Relaxed structures: PrSmO3

The Pr and Sm atoms of PrSmO3 were arranged in different patterns on the sites that they share. All patterns used one cell of 10 atoms with 4 of these sites, and the atoms and the lattice relaxed.

PrSmO3 (P3m1), spin-polarized, relaxed in PBEsol:
{"group": "P3m1", "cell": {"a": 3.774, "c": 5.78}, "sites": [["O", "1a", 0, 0, 0.6547], ["O", "1b", "1/3", "2/3", 0.9877], ["O", "1c", "2/3", "1/3", 0.361], ["Pr", "1c", "2/3", "1/3", 0.7588], ["Sm", "1a", 0, 0, 0.2455]]}
